Relaxed structures: Sc3Cu2Ga3

In Sc3Cu2Ga3, one Sc atom in 18 (next to 4 Cu, 7 Ga and 4 Sc) was replaced by Lu or Hf. All runs used one cell of 48 atoms, in which the atoms and the lattice relaxed.

Sc3Cu2Ga3 (Cmcm), relaxed in HISS:
{"group": "Cmcm", "cell": {"a": 4.144, "b": 9.906, "c": 13.603}, "sites": [["Cu", "8f", 0, 0.2929, 0.6006], ["Ga", "4c", 0, 0.1471, 0.75], ["Ga", "8f", 0, 0.116, 0.0403], ["Sc", "4c", 0, 0.1441, 0.25], ["Sc", "8f", 0, 0.4119, 0.1098]]}

Sc3Cu2Ga3 (Cmcm), relaxed in HSE06:
{"group": "Cmcm", "cell": {"a": 4.151, "b": 9.93, "c": 13.646}, "sites": [["Cu", "8f", 0, 0.2928, 0.6013], ["Ga", "4c", 0, 0.1465, 0.75], ["Ga", "8f", 0, 0.1166, 0.0402], ["Sc", "4c", 0, 0.1444, 0.25], ["Sc", "8f", 0, 0.4126, 0.1098]]}

Lu substituting for Sc (next to 4 Cu, 7 Ga and 4 Sc) in Sc3Cu2Ga3 (Cmcm), 1 in 18, relaxed in r2SCAN:
48
Lattice="6.1849 -4.9439 0.0035 -6.1849 -4.9439 0.0035 0 0.0097 -13.6255" pbc="T T T"
Ga -0.006 -8.699 -13.096
Ga -2.056 -3.755 -13.099
Ga 2.062 -3.779 -13.08
Cu -2.057 -7.843 -12.223
Cu 2.062 -7.81 -12.243
Cu -0.004 -2.899 -12.226
Lu -4.123 -5.777 -12.115
Sc -0.006 -5.797 -12.131
Sc 4.129 -5.797 -12.131
Sc -0.004 -8.466 -10.21
Ga -2.039 -6.412 -10.184
Ga 2.062 -6.404 -10.212
Sc -2.058 -3.523 -10.214
Sc 2.062 -3.532 -10.205
Ga -0.023 -1.468 -10.188
Sc -4.123 -5.808 -8.292
Sc 0.01 -5.808 -8.287
Sc 4.113 -5.808 -8.287
Cu -2.059 -7.848 -8.182
Cu 2.062 -7.849 -8.2
Cu -0.003 -2.904 -8.185
Ga 0.002 -8.727 -7.345
Ga -2.064 -3.783 -7.349
Ga 2.062 -3.783 -7.346
Ga -2.061 -6.103 -6.265
Ga 2.062 -6.109 -6.264
Ga 0 -1.159 -6.268
Cu -0.002 -6.985 -5.42
Cu -2.06 -2.041 -5.423
Cu 2.062 -2.042 -5.425
Sc -4.123 -4.08 -5.32
Sc 0 -4.079 -5.319
Sc 4.123 -4.079 -5.319
Ga -0.001 -8.422 -3.406
Sc -2.065 -6.358 -3.407
Sc 2.062 -6.356 -3.406
Ga -2.06 -3.478 -3.41
Ga 2.062 -3.477 -3.41
Sc 0.003 -1.414 -3.411
Sc -4.123 -4.066 -1.501
Sc 0.007 -4.072 -1.492
Sc 4.116 -4.072 -1.492
Cu 0.007 -6.98 -1.401
Cu -2.068 -2.036 -1.404
Cu 2.062 -2.035 -1.393
Ga -2.045 -6.102 -0.557
Ga -0.017 -1.158 -0.56
Ga 2.062 -6.095 -0.543

Lu substituting for Sc (next to 4 Cu, 7 Ga and 4 Sc) in Sc3Cu2Ga3 (Cmcm), 1 in 18, relaxed in PBEsol:
48
Lattice="6.1437 -4.9079 0.0048 -6.1437 -4.9079 0.0048 0 0.0133 -13.5192" pbc="T T T"
Ga -0.006 -8.626 -12.995
Ga -2.042 -3.718 -13
Ga 2.048 -3.742 -12.98
Cu -2.044 -7.77 -12.12
Cu 2.048 -7.737 -12.142
Cu -0.004 -2.862 -12.125
Lu -4.096 -5.713 -12.01
Sc -0.004 -5.733 -12.029
Sc 4.1 -5.733 -12.029
Sc -0.004 -8.394 -10.13
Ga -2.022 -6.344 -10.101
Ga 2.048 -6.336 -10.129
Sc -2.043 -3.486 -10.135
Sc 2.048 -3.493 -10.125
Ga -0.026 -1.436 -10.105
Sc -4.096 -5.748 -8.229
Sc 0.011 -5.747 -8.224
Sc 4.085 -5.747 -8.224
Cu -2.045 -7.78 -8.119
Cu 2.048 -7.781 -8.139
Cu -0.003 -2.872 -8.124
Ga 0.003 -8.66 -7.285
Ga -2.051 -3.752 -7.289
Ga 2.048 -3.751 -7.286
Ga -2.047 -6.06 -6.215
Ga 2.048 -6.066 -6.216
Ga 0 -1.152 -6.22
Cu -0.002 -6.943 -5.371
Cu -2.046 -2.035 -5.376
Cu 2.048 -2.035 -5.378
Sc -4.096 -4.067 -5.274
Sc 0 -4.065 -5.273
Sc 4.096 -4.065 -5.273
Ga -0.001 -8.38 -3.379
Sc -2.051 -6.32 -3.378
Sc 2.048 -6.318 -3.378
Ga -2.047 -3.472 -3.383
Ga 2.048 -3.47 -3.383
Sc 0.003 -1.412 -3.383
Sc -4.096 -4.054 -1.495
Sc 0.006 -4.059 -1.485
Sc 4.089 -4.059 -1.485
Cu 0.007 -6.938 -1.394
Cu -2.055 -2.03 -1.399
Cu 2.048 -2.029 -1.386
Ga -0.017 -1.154 -0.551
Ga -2.031 -6.062 -0.546
Ga 2.048 -6.052 -0.537

Lu substituting for Sc (next to 4 Cu, 7 Ga and 4 Sc) in Sc3Cu2Ga3 (Cmcm), 1 in 18, relaxed in HISS:
48
Lattice="6.2299 -4.9599 0.0027 -6.2299 -4.9599 0.0027 0 0.0077 -13.6306" pbc="T T T"
Ga -0.007 -8.744 -13.095
Ga -2.07 -3.784 -13.098
Ga 2.077 -3.809 -13.074
Cu 2.077 -7.827 -12.273
Cu -2.07 -7.868 -12.246
Cu -0.006 -2.908 -12.249
Lu -4.153 -5.803 -12.115
Sc -0.007 -5.829 -12.134
Sc 4.16 -5.829 -12.134
Sc -0.006 -8.486 -10.215
Ga -2.052 -6.428 -10.185
Ga 2.077 -6.421 -10.219
Sc -2.07 -3.526 -10.217
Sc 2.077 -3.541 -10.208
Ga -0.025 -1.468 -10.187
Sc -4.153 -5.837 -8.299
Sc 0.014 -5.838 -8.295
Sc 4.14 -5.838 -8.295
Cu -2.073 -7.871 -8.165
Cu 2.077 -7.873 -8.186
Cu -0.003 -2.911 -8.168
Ga 0.003 -8.773 -7.357
Ga -2.079 -3.813 -7.359
Ga 2.077 -3.812 -7.357
Ga -2.076 -6.109 -6.26
Ga 2.077 -6.115 -6.259
Ga -0.001 -1.149 -6.263
Cu -0.002 -7.013 -5.44
Cu -2.075 -2.053 -5.443
Cu 2.077 -2.055 -5.447
Sc -4.153 -4.087 -5.317
Sc 0 -4.085 -5.316
Sc 4.154 -4.085 -5.316
Ga -0.001 -8.459 -3.407
Sc -2.081 -6.387 -3.409
Sc 2.077 -6.383 -3.41
Ga -2.075 -3.499 -3.41
Ga 2.077 -3.497 -3.412
Sc 0.005 -1.427 -3.412
Sc -4.153 -4.065 -1.507
Sc 0.009 -4.074 -1.497
Sc 4.144 -4.074 -1.497
Cu 0.007 -7.005 -1.385
Cu -2.083 -2.045 -1.388
Cu 2.077 -2.044 -1.378
Ga -2.058 -6.105 -0.569
Ga 2.077 -6.095 -0.557
Ga -0.018 -1.145 -0.571

Lu substituting for Sc (next to 4 Cu, 7 Ga and 4 Sc) in Sc3Cu2Ga3 (Cmcm), 1 in 18, relaxed in HSE06:
48
Lattice="6.2412 -4.9728 0.0029 -6.2412 -4.9728 0.0029 0 0.008 -13.6744" pbc="T T T"
Ga -0.008 -8.759 -13.139
Ga -2.073 -3.786 -13.142
Ga 2.08 -3.814 -13.116
Cu -2.075 -7.886 -12.275
Cu 2.08 -7.845 -12.303
Cu -0.005 -2.913 -12.278
Lu -4.161 -5.81 -12.153
Sc -0.006 -5.837 -12.173
Sc 4.167 -5.837 -12.173
Ga 2.08 -6.43 -10.251
Sc -2.074 -3.532 -10.251
Sc -0.007 -8.505 -10.248
Ga -2.054 -6.437 -10.216
Sc 2.08 -3.547 -10.24
Ga -0.027 -1.465 -10.219
Sc -4.161 -5.846 -8.325
Sc 0.014 -5.846 -8.321
Sc 4.147 -5.846 -8.321
Cu -2.077 -7.89 -8.2
Cu 2.08 -7.892 -8.222
Cu -0.003 -2.917 -8.202
Ga 0.003 -8.79 -7.379
Ga -2.083 -3.817 -7.382
Ga 2.08 -3.816 -7.379
Ga -2.08 -6.131 -6.28
Ga 2.08 -6.137 -6.28
Ga -0.001 -1.158 -6.283
Cu -2.078 -2.061 -5.452
Cu 2.08 -2.062 -5.455
Cu -0.002 -7.034 -5.449
Sc -4.161 -4.104 -5.334
Sc 0 -4.103 -5.332
Sc 4.161 -4.103 -5.332
Ga -0.002 -8.488 -3.419
Sc -2.086 -6.407 -3.42
Sc 2.08 -6.404 -3.422
Ga -2.079 -3.515 -3.422
Ga 2.08 -3.513 -3.423
Sc 0.005 -1.435 -3.423
Sc -4.161 -4.082 -1.513
Sc 0.009 -4.091 -1.502
Sc 4.152 -4.091 -1.502
Cu 0.007 -7.025 -1.4
Cu -2.087 -2.052 -1.403
Cu 2.08 -2.051 -1.391
Ga -2.061 -6.126 -0.57
Ga 2.08 -6.116 -0.559
Ga -0.019 -1.154 -0.573

Hf substituting for Sc (next to 4 Cu, 7 Ga and 4 Sc) in Sc3Cu2Ga3 (Cmcm), 1 in 18, relaxed in r2SCAN:
48
Lattice="6.1692 -4.9316 -0.0003 -6.1692 -4.9316 -0.0003 0 -0.0008 -13.5872" pbc="T T T"
Ga 2.056 -3.775 -13.05
Ga -0.001 -8.715 -13.038
Ga -2.056 -3.783 -13.038
Cu 2.056 -7.864 -12.179
Cu -2.061 -7.818 -12.21
Cu 0.005 -2.887 -12.21
Hf -4.113 -5.8 -12.095
Sc -0.002 -5.789 -12.101
Sc 4.114 -5.789 -12.101
Sc 0.007 -8.453 -10.193
Ga -2.07 -6.386 -10.209
Ga 2.056 -6.39 -10.199
Sc -2.064 -3.521 -10.193
Sc 2.056 -3.527 -10.19
Ga 0.014 -1.454 -10.209
Sc -4.113 -5.79 -8.299
Sc -0.007 -5.791 -8.29
Sc 4.12 -5.791 -8.29
Cu -2.058 -7.82 -8.189
Cu 2.056 -7.816 -8.176
Cu 0.001 -2.888 -8.188
Ga -0.001 -8.705 -7.34
Ga -2.056 -3.774 -7.339
Ga 2.056 -3.769 -7.337
Ga -2.057 -6.089 -6.258
Ga 2.056 -6.083 -6.256
Ga 0.001 -1.157 -6.258
Cu 0.002 -6.969 -5.411
Cu -2.058 -2.037 -5.411
Cu 2.056 -2.038 -5.408
Sc -4.113 -4.071 -5.306
Sc 0.001 -4.066 -5.307
Sc 4.112 -4.066 -5.307
Ga 0.001 -8.401 -3.394
Sc -2.046 -6.342 -3.397
Sc 2.056 -6.342 -3.39
Ga -2.057 -3.469 -3.394
Ga 2.056 -3.462 -3.388
Sc -0.01 -1.41 -3.397
Sc -4.113 -4.081 -1.493
Sc -0.004 -4.075 -1.488
Sc 4.117 -4.075 -1.488
Cu -0.003 -6.975 -1.374
Cu -2.053 -2.043 -1.373
Cu 2.056 -2.041 -1.373
Ga -2.064 -6.088 -0.528
Ga 2.056 -6.111 -0.518
Ga 0.007 -1.156 -0.528

Hf substituting for Sc (next to 4 Cu, 7 Ga and 4 Sc) in Sc3Cu2Ga3 (Cmcm), 1 in 18, relaxed in PBEsol:
48
Lattice="6.1277 -4.8981 -0.0005 -6.1277 -4.8981 -0.0005 0 -0.0015 -13.4825" pbc="T T T"
Ga 2.043 -3.748 -12.95
Ga -0.001 -8.653 -12.94
Ga -2.042 -3.755 -12.94
Cu -2.047 -7.756 -12.112
Cu 2.043 -7.798 -12.083
Cu 0.004 -2.858 -12.112
Hf -4.085 -5.743 -11.997
Sc -0.002 -5.733 -12.005
Sc 4.087 -5.733 -12.005
Sc 0.007 -8.386 -10.114
Ga -2.053 -6.325 -10.128
Ga 2.043 -6.327 -10.121
Sc -2.049 -3.487 -10.114
Sc 2.043 -3.491 -10.112
Ga 0.011 -1.426 -10.127
Sc -4.085 -5.733 -8.242
Sc -0.005 -5.735 -8.23
Sc 4.09 -5.735 -8.23
Cu -2.043 -7.757 -8.13
Cu 2.043 -7.754 -8.118
Cu 0.001 -2.859 -8.129
Ga -0.001 -8.644 -7.281
Ga -2.042 -3.746 -7.28
Ga 2.043 -3.74 -7.278
Ga -2.044 -6.052 -6.212
Ga 2.043 -6.045 -6.209
Ga 0.001 -1.154 -6.212
Cu 0.002 -6.933 -5.365
Cu -2.044 -2.034 -5.365
Cu 2.043 -2.035 -5.362
Sc -4.085 -4.062 -5.261
Sc 0.001 -4.057 -5.261
Sc 4.084 -4.057 -5.261
Ga 0.001 -8.364 -3.368
Sc -2.034 -6.309 -3.372
Sc 2.043 -6.31 -3.364
Ga -2.044 -3.466 -3.368
Ga 2.043 -3.459 -3.363
Sc -0.009 -1.41 -3.372
Sc -4.085 -4.068 -1.484
Sc -0.003 -4.064 -1.48
Sc 4.088 -4.064 -1.48
Cu -0.003 -6.937 -1.369
Cu -2.039 -2.039 -1.368
Cu 2.043 -2.036 -1.368
Ga 2.043 -6.072 -0.512
Ga -2.049 -6.048 -0.526
Ga 0.006 -1.15 -0.525

Hf substituting for Sc (next to 4 Cu, 7 Ga and 4 Sc) in Sc3Cu2Ga3 (Cmcm), 1 in 18, relaxed in HISS:
48
Lattice="6.2079 -4.9458 0.0028 -6.2079 -4.9458 0.0028 0 0.0076 -13.598" pbc="T T T"
Ga 2.069 -3.783 -13.051
Ga 0.005 -8.748 -13.037
Ga -2.074 -3.802 -13.04
Cu 2.069 -7.865 -12.21
Cu -2.07 -7.832 -12.231
Cu 0 -2.887 -12.233
Hf -4.139 -5.823 -12.099
Sc -0.007 -5.806 -12.105
Sc 4.145 -5.806 -12.105
Sc 0.011 -8.471 -10.198
Ga -2.086 -6.396 -10.212
Ga 2.069 -6.397 -10.205
Sc -2.08 -3.525 -10.201
Sc 2.069 -3.532 -10.194
Ga 0.017 -1.45 -10.215
Sc -4.139 -5.815 -8.294
Sc -0.009 -5.813 -8.295
Sc 4.147 -5.813 -8.295
Cu -2.071 -7.834 -8.171
Cu 2.069 -7.831 -8.162
Cu 0.001 -2.889 -8.174
Ga -0.001 -8.743 -7.351
Ga -2.069 -3.797 -7.353
Ga 2.069 -3.793 -7.349
Ga 2.069 -6.082 -6.251
Ga -0.001 -1.141 -6.251
Ga -2.068 -6.086 -6.248
Cu 0.003 -6.989 -5.429
Cu -2.072 -2.043 -5.432
Cu 2.069 -2.042 -5.428
Sc -4.139 -4.068 -5.302
Sc 0.003 -4.063 -5.304
Sc 4.136 -4.063 -5.304
Ga 0 -8.425 -3.393
Sc -2.057 -6.36 -3.394
Sc 2.069 -6.36 -3.389
Ga -2.069 -3.479 -3.396
Ga 2.069 -3.473 -3.39
Sc -0.012 -1.415 -3.396
Sc -4.139 -4.082 -1.506
Sc -0.005 -4.074 -1.491
Sc 4.144 -4.074 -1.491
Cu -0.002 -6.997 -1.35
Cu -2.067 -2.051 -1.353
Cu 2.069 -2.047 -1.362
Ga -2.081 -6.095 -0.527
Ga 2.069 -6.107 -0.522
Ga 0.011 -1.149 -0.53

Hf substituting for Sc (next to 4 Cu, 7 Ga and 4 Sc) in Sc3Cu2Ga3 (Cmcm), 1 in 18, relaxed in HSE06:
48
Lattice="6.2197 -4.9605 0.0009 -6.2197 -4.9605 0.0009 0 0.0024 -13.6323" pbc="T T T"
Ga 0.003 -8.772 -13.074
Ga -2.077 -3.812 -13.075
Ga 2.073 -3.797 -13.086
Cu -2.075 -7.858 -12.257
Cu 0.002 -2.898 -12.258
Cu 2.073 -7.895 -12.233
Hf -4.146 -5.837 -12.131
Sc -0.005 -5.821 -12.137
Sc 4.152 -5.821 -12.137
Sc 0.01 -8.494 -10.226
Ga -2.089 -6.411 -10.241
Ga 2.073 -6.413 -10.234
Sc -2.083 -3.533 -10.227
Sc 2.073 -3.541 -10.221
Ga 0.015 -1.45 -10.242
Sc -4.146 -5.827 -8.324
Sc -0.008 -5.825 -8.321
Sc 4.155 -5.825 -8.321
Cu -2.075 -7.859 -8.203
Cu 2.073 -7.856 -8.194
Cu 0.001 -2.898 -8.204
Ga -0.001 -8.764 -7.369
Ga -2.073 -3.804 -7.37
Ga 2.073 -3.8 -7.366
Ga -2.073 -6.114 -6.27
Ga 2.073 -6.11 -6.272
Ga -0.001 -1.154 -6.271
Cu 0.003 -7.014 -5.437
Cu -2.076 -2.053 -5.438
Cu 2.073 -2.054 -5.434
Sc -4.146 -4.091 -5.315
Sc 0.002 -4.086 -5.317
Sc 4.144 -4.086 -5.317
Ga 0.001 -8.46 -3.403
Sc -2.059 -6.386 -3.406
Sc 2.073 -6.385 -3.4
Ga -2.074 -3.499 -3.404
Ga 2.073 -3.492 -3.398
Sc -0.014 -1.425 -3.407
Sc -4.146 -4.102 -1.508
Sc -0.004 -4.093 -1.496
Sc 4.151 -4.093 -1.496
Cu -0.003 -7.019 -1.365
Cu -2.071 -2.059 -1.366
Cu 2.073 -2.056 -1.372
Ga -2.083 -6.117 -0.532
Ga 2.073 -6.134 -0.524
Ga 0.01 -1.156 -0.533
